Relaxed structures: SrCu4As2

One point defect at a time was put into SrCu4As2: Cu vacancy; Sr vacancy; As interstitial. The perfect cell has 28 atoms. Its lattice was held, and the atoms relaxed.

SrCu4As2 (P42/mnm), relaxed in r2SCAN:
{"group": "P4_2/mnm", "cell": {"a": 7.632, "c": 3.923}, "sites": [["As", "4f", 0.2206, 0.7794, 0.5], ["Cu", "8i", 0.082, 0.348, 0.5], ["Sr", "2a", 0, 0, 0]]}

SrCu4As2 (P42/mnm), relaxed in PBEsol:
{"group": "P4_2/mnm", "cell": {"a": 7.542, "c": 3.897}, "sites": [["As", "4f", 0.2201, 0.7799, 0.5], ["Cu", "8i", 0.0832, 0.3476, 0.5], ["Sr", "2a", 0, 0, 0]]}

A neutral Cu vacancy in SrCu4As2 (P42/mnm), 28-atom cell, relaxed in r2SCAN:
27
Lattice="0 0 7.8458 7.6323 0 3.9229 0 7.6323 3.9229" pbc="T T T"
Cu 2.644 0.642 1.905
Cu 0.627 2.615 1.984
Cu 4.451 1.149 3.923
As 2.154 2.105 3.923
Cu 1.162 4.447 3.923
Cu 2.644 0.642 5.941
As 5.949 1.682 5.903
Cu 0.627 2.615 5.862
Sr 3.797 3.825 5.897
As 1.719 5.961 5.883
Sr 0.014 0.004 7.846
Cu 4.409 1.176 7.846
As 2.086 2.215 7.846
Cu 6.492 3.198 7.846
As 5.479 5.523 7.846
Cu 3.16 6.495 7.846
Sr 0.023 7.589 7.846
As 5.949 1.682 9.789
Sr 3.797 3.825 9.794
Cu 7.032 4.985 9.759
As 1.719 5.961 9.809
Cu 4.959 6.996 9.825
Cu 6.443 3.144 11.769
As 5.557 5.455 11.769
Cu 3.174 6.492 11.769
Cu 4.959 6.996 13.713
Cu 7.032 4.985 13.779

A neutral Cu vacancy in SrCu4As2 (P42/mnm), 28-atom cell, relaxed in PBEsol:
27
Lattice="0 0 7.7942 7.5421 0 3.8971 0 7.5421 3.8971" pbc="T T T"
Cu 2.609 0.642 1.891
Cu 0.627 2.595 1.974
Cu 4.412 1.137 3.897
As 2.132 2.079 3.897
Cu 1.155 4.4 3.897
Cu 0.627 2.595 5.82
Cu 2.609 0.642 5.903
As 5.881 1.655 5.862
Sr 3.761 3.777 5.852
As 1.689 5.878 5.858
Sr 0.02 0.002 7.794
Cu 4.36 1.164 7.794
As 2.052 2.221 7.794
Cu 6.408 3.149 7.794
As 5.414 5.451 7.794
Cu 3.123 6.42 7.794
Sr 0.018 7.505 7.794
As 5.881 1.655 9.726
Sr 3.761 3.777 9.736
Cu 6.934 4.926 9.704
As 1.689 5.878 9.73
Cu 4.903 6.904 9.759
Cu 6.399 3.108 11.691
As 5.478 5.393 11.691
Cu 3.123 6.407 11.691
Cu 4.903 6.904 13.624
Cu 6.934 4.926 13.678

A neutral Sr vacancy in SrCu4As2 (P42/mnm), 28-atom cell, relaxed in r2SCAN:
{"group": "Immm", "cell": {"a": 7.846, "b": 10.794, "c": 10.794}, "sites": [["As", "4g", 0, 0.2666, 0], ["As", "4h", 0, 0.219, 0.5], ["As", "8m", 0.2477, 0, 0.2179], ["Cu", "8l", 0, 0.1325, 0.2801], ["Cu", "8l", 0, 0.3691, 0.212], ["Cu", "16o", 0.2496, 0.2126, 0.1318], ["Sr", "2b", 0, 0.5, 0.5], ["Sr", "4f", 0.2467, 0.5, 0]]}

A neutral Sr vacancy in SrCu4As2 (P42/mnm), 28-atom cell, relaxed in PBEsol:
{"group": "Immm", "cell": {"a": 7.794, "b": 10.666, "c": 10.666}, "sites": [["As", "4g", 0, 0.2651, 0], ["As", "4h", 0, 0.2179, 0.5], ["As", "8m", 0.2472, 0, 0.2165], ["Cu", "8l", 0, 0.1317, 0.2802], ["Cu", "8l", 0, 0.3694, 0.2127], ["Cu", "16o", 0.2492, 0.2858, 0.3682], ["Sr", "2b", 0, 0.5, 0.5], ["Sr", "4f", 0.2456, 0.5, 0]]}

A neutral As interstitial in SrCu4As2 (P42/mnm), 28-atom cell, relaxed in r2SCAN:
29
Lattice="0 0 7.8458 7.6323 0 3.9229 0 7.6323 3.9229" pbc="T T T"
Cu 2.607 0.831 1.917
Cu 0.682 2.679 2.004
Sr 0.095 0.03 3.923
Cu 4.198 1.074 3.923
As 2.165 2.303 3.923
Cu 1.403 4.572 3.923
Cu 0.682 2.679 5.842
Sr 3.992 3.959 5.825
Cu 2.607 0.831 5.929
As 1.783 6.133 5.861
As 6.003 1.697 6.034
Sr 0.038 0.108 7.846
Cu 4.387 1.336 7.846
As 2.143 2.33 7.846
Cu 6.602 3.246 7.846
Cu 1.654 4.642 7.846
As 5.507 5.642 7.846
Cu 3.197 6.519 7.846
Cu 7.228 5.07 9.466
As 6.003 1.697 9.658
Cu 4.887 7.194 9.688
As 1.783 6.133 9.831
Sr 3.992 3.959 9.867
Cu 6.02 2.505 11.769
As 6.918 4.533 11.769
As 5.184 6.142 11.769
Cu 2.979 6.747 11.769
Cu 4.887 7.194 13.85
Cu 7.228 5.07 14.072

A neutral As interstitial in SrCu4As2 (P42/mnm), 28-atom cell, relaxed in PBEsol:
29
Lattice="0 0 7.7942 7.5421 0 3.8971 0 7.5421 3.8971" pbc="T T T"
Cu 2.593 0.806 1.928
Cu 0.614 2.704 1.97
Sr 0.06 0.023 3.897
Cu 4.259 1.143 3.897
As 2.095 2.24 3.897
Cu 1.259 4.495 3.897
Cu 0.614 2.704 5.824
Sr 3.901 3.85 5.759
As 1.747 6.033 5.799
Cu 2.593 0.806 5.866
As 5.898 1.651 5.982
Sr 0.025 0.112 7.794
Cu 4.341 1.293 7.794
As 2.115 2.273 7.794
Cu 6.463 3.229 7.794
Cu 1.929 4.606 7.794
As 5.308 5.549 7.794
Cu 3.126 6.625 7.794
Cu 6.974 5.146 9.419
As 5.898 1.651 9.607
Cu 4.855 7.044 9.682
Sr 3.901 3.85 9.829
As 1.747 6.033 9.789
Cu 6.067 2.568 11.691
As 7.185 4.452 11.691
As 5.188 5.851 11.691
Cu 3.007 6.666 11.691
Cu 4.855 7.044 13.7
Cu 6.974 5.146 13.964
